Relaxed structures: Zn2STe

Biaxial strain was applied to Zn2STe in the (001) plane. Positive strain is tensile. The atoms and the rest of the lattice relaxed, so that the only stress is the imposed one.

Zn2STe (P-4m2), +1.2% biaxial strain in the (001) plane, relaxed in PBEsol (Quantum ESPRESSO):
{"group": "P-4m2", "cell": {"a": 4.1, "c": 5.606}, "sites": [["S", "1c", 0.5, 0.5, 0.5], ["Te", "1a", 0, 0, 0], ["Zn", "2g", 0, 0.5, 0.2829]]}

Zn2STe (P-4m2), +1.2% biaxial strain in the (001) plane, relaxed in LDA (CP2K):
{"group": "P-4m2", "cell": {"a": 4.066, "c": 5.566}, "sites": [["S", "1c", 0.5, 0.5, 0.5], ["Te", "1a", 0, 0, 0], ["Zn", "2g", 0, 0.5, 0.2826]]}

Zn2STe (P-4m2), +2.4% biaxial strain in the (001) plane, relaxed in PBEsol (Quantum ESPRESSO):
{"group": "P-4m2", "cell": {"a": 4.148, "c": 5.522}, "sites": [["S", "1c", 0.5, 0.5, 0.5], ["Te", "1a", 0, 0, 0], ["Zn", "2g", 0, 0.5, 0.2832]]}

Zn2STe (P-4m2), +2.4% biaxial strain in the (001) plane, relaxed in LDA (CP2K):
{"group": "P-4m2", "cell": {"a": 4.114, "c": 5.483}, "sites": [["S", "1c", 0.5, 0.5, 0.5], ["Te", "1a", 0, 0, 0], ["Zn", "2g", 0, 0.5, 0.2829]]}

Zn2STe (P-4m2), +3.6% biaxial strain in the (001) plane, relaxed in PBEsol (Quantum ESPRESSO):
{"group": "P-4m2", "cell": {"a": 4.197, "c": 5.436}, "sites": [["S", "1c", 0.5, 0.5, 0.5], ["Te", "1a", 0, 0, 0], ["Zn", "2g", 0, 0.5, 0.2836]]}

Zn2STe (P-4m2), +3.6% biaxial strain in the (001) plane, relaxed in LDA (CP2K):
{"group": "P-4m2", "cell": {"a": 4.163, "c": 5.4}, "sites": [["S", "1c", 0.5, 0.5, 0.5], ["Te", "1a", 0, 0, 0], ["Zn", "2g", 0, 0.5, 0.2833]]}

Zn2STe (P-4m2), +3.6% biaxial strain in the (001) plane, other dimensions held, relaxed in PBEsol (Quantum ESPRESSO):
{"group": "P-4m2", "cell": {"a": 4.197, "c": 5.688}, "sites": [["S", "1c", 0.5, 0.5, 0.5], ["Te", "1a", 0, 0, 0], ["Zn", "2g", 0, 0.5, 0.2812]]}

Zn2STe (P-4m2), +3.6% biaxial strain in the (001) plane, other dimensions held, relaxed in LDA (CP2K):
{"group": "P-4m2", "cell": {"a": 4.163, "c": 5.646}, "sites": [["S", "1c", 0.5, 0.5, 0.5], ["Te", "1a", 0, 0, 0], ["Zn", "2g", 0, 0.5, 0.2812]]}
